Relaxed structures: CdSn3O4

Hydrostatic pressure was applied to CdSn3O4. The atoms and the lattice relaxed at each pressure.

CdSn3O4 (I4mm), unstable to distortion according to a learned potential, relaxed in rVV10 (our DFT code):
{"group": "I4mm", "cell": {"a": 5.54, "c": 9.389}, "sites": [["Cd", "2a", 0, 0, 0.8624], ["O", "8c", 0.2434, 0.2434, 0.2494], ["Sn", "2a", 0, 0, 0.3736], ["Sn", "4b", 0, 0.5, 0.1332]]}

CdSn3O4 (I4mm), unstable to distortion according to a learned potential, relaxed in LDA (VASP):
{"group": "I4mm", "cell": {"a": 5.333, "c": 8.953}, "sites": [["Cd", "2a", 0, 0, 0.8751], ["O", "8c", 0.2439, 0.2439, 0.2481], ["Sn", "2a", 0, 0, 0.3762], ["Sn", "4b", 0, 0.5, 0.1283]]}

CdSn3O4 (I4mm), at 2 GPa, relaxed in HSE06+D3 (VASP):
{"group": "I4mm", "cell": {"a": 5.331, "c": 9.021}, "sites": [["Cd", "2a", 0, 0, 0.8762], ["O", "8c", 0.2433, 0.2433, 0.2471], ["Sn", "2a", 0, 0, 0.375], ["Sn", "4b", 0, 0.5, 0.1301]]}

CdSn3O4 (I4mm), at 2 GPa, relaxed in rVV10 (our DFT code):
{"group": "I4mm", "cell": {"a": 5.487, "c": 9.068}, "sites": [["Cd", "2a", 0, 0, 0.8706], ["O", "8c", 0.2437, 0.2437, 0.2488], ["Sn", "2a", 0, 0, 0.377], ["Sn", "4b", 0, 0.5, 0.1286]]}

CdSn3O4 (I4mm), at 2 GPa, relaxed in r2SCAN+D3(BJ) (our DFT code):
{"group": "I4mm", "cell": {"a": 5.334, "c": 8.906}, "sites": [["Cd", "2a", 0, 0, 0.8774], ["O", "8c", 0.2437, 0.2437, 0.2475], ["Sn", "2a", 0, 0, 0.3762], ["Sn", "4b", 0, 0.5, 0.1283]]}

CdSn3O4 (I4mm), at 2 GPa, relaxed in LDA (VASP):
{"group": "I4mm", "cell": {"a": 5.297, "c": 8.753}, "sites": [["Cd", "2a", 0, 0, 0.8802], ["O", "8c", 0.2442, 0.2442, 0.2477], ["Sn", "2a", 0, 0, 0.3785], ["Sn", "4b", 0, 0.5, 0.1251]]}

CdSn3O4 (I4mm), at 4 GPa, relaxed in HSE06+D3 (VASP):
{"group": "I4mm", "cell": {"a": 5.295, "c": 8.844}, "sites": [["Cd", "2a", 0, 0, 0.8807], ["O", "8c", 0.2434, 0.2434, 0.2468], ["Sn", "2a", 0, 0, 0.3771], ["Sn", "4b", 0, 0.5, 0.1275]]}

CdSn3O4 (I4mm), at 4 GPa, relaxed in rVV10 (our DFT code):
{"group": "I4mm", "cell": {"a": 5.446, "c": 8.852}, "sites": [["Cd", "2a", 0, 0, 0.8762], ["O", "8c", 0.244, 0.244, 0.2484], ["Sn", "2a", 0, 0, 0.3795], ["Sn", "4b", 0, 0.5, 0.1253]]}

CdSn3O4 (I4mm), at 4 GPa, relaxed in r2SCAN+D3(BJ) (our DFT code):
{"group": "I4mm", "cell": {"a": 5.301, "c": 8.74}, "sites": [["Cd", "2a", 0, 0, 0.8816], ["O", "8c", 0.2438, 0.2438, 0.2472], ["Sn", "2a", 0, 0, 0.3782], ["Sn", "4b", 0, 0.5, 0.1258]]}

CdSn3O4 (I4mm), at 4 GPa, relaxed in LDA (VASP):
{"group": "I4mm", "cell": {"a": 5.268, "c": 8.601}, "sites": [["Cd", "2a", 0, 0, 0.884], ["O", "8c", 0.2444, 0.2444, 0.2475], ["Sn", "2a", 0, 0, 0.3804], ["Sn", "4b", 0, 0.5, 0.1227]]}

CdSn3O4 (I4mm), at 6 GPa, relaxed in HSE06+D3 (VASP):
{"group": "I4mm", "cell": {"a": 5.266, "c": 8.704}, "sites": [["Cd", "2a", 0, 0, 0.8842], ["O", "8c", 0.2436, 0.2436, 0.2465], ["Sn", "2a", 0, 0, 0.3788], ["Sn", "4b", 0, 0.5, 0.1254]]}

CdSn3O4 (I4mm), at 6 GPa, relaxed in rVV10 (our DFT code):
{"group": "I4mm", "cell": {"a": 5.412, "c": 8.687}, "sites": [["Cd", "2a", 0, 0, 0.8805], ["O", "8c", 0.2441, 0.2441, 0.2481], ["Sn", "2a", 0, 0, 0.3815], ["Sn", "4b", 0, 0.5, 0.1228]]}

CdSn3O4 (I4mm), at 6 GPa, relaxed in r2SCAN+D3(BJ) (our DFT code):
{"group": "I4mm", "cell": {"a": 5.273, "c": 8.609}, "sites": [["Cd", "2a", 0, 0, 0.8848], ["O", "8c", 0.2439, 0.2439, 0.2469], ["Sn", "2a", 0, 0, 0.3799], ["Sn", "4b", 0, 0.5, 0.1238]]}

CdSn3O4 (I4mm), at 6 GPa, relaxed in LDA (VASP):
{"group": "I4mm", "cell": {"a": 5.243, "c": 8.477}, "sites": [["Cd", "2a", 0, 0, 0.887], ["O", "8c", 0.2445, 0.2445, 0.2474], ["Sn", "2a", 0, 0, 0.382], ["Sn", "4b", 0, 0.5, 0.1207]]}

CdSn3O4 (I4mm), at 8 GPa, relaxed in HSE06+D3 (VASP):
{"group": "I4mm", "cell": {"a": 5.24, "c": 8.587}, "sites": [["Cd", "2a", 0, 0, 0.8869], ["O", "8c", 0.2437, 0.2437, 0.2464], ["Sn", "2a", 0, 0, 0.3803], ["Sn", "4b", 0, 0.5, 0.1237]]}

CdSn3O4 (I4mm), at 8 GPa, relaxed in rVV10 (our DFT code):
{"group": "I4mm", "cell": {"a": 5.382, "c": 8.553}, "sites": [["Cd", "2a", 0, 0, 0.8839], ["O", "8c", 0.2443, 0.2443, 0.2479], ["Sn", "2a", 0, 0, 0.3831], ["Sn", "4b", 0, 0.5, 0.1207]]}

CdSn3O4 (I4mm), at 8 GPa, relaxed in r2SCAN+D3(BJ) (our DFT code):
{"group": "I4mm", "cell": {"a": 5.248, "c": 8.499}, "sites": [["Cd", "2a", 0, 0, 0.8874], ["O", "8c", 0.244, 0.244, 0.2468], ["Sn", "2a", 0, 0, 0.3814], ["Sn", "4b", 0, 0.5, 0.1221]]}

CdSn3O4 (I4mm), at 8 GPa, relaxed in LDA (VASP):
{"group": "I4mm", "cell": {"a": 5.221, "c": 8.371}, "sites": [["Cd", "2a", 0, 0, 0.8895], ["O", "8c", 0.2447, 0.2447, 0.2473], ["Sn", "2a", 0, 0, 0.3834], ["Sn", "4b", 0, 0.5, 0.119]]}
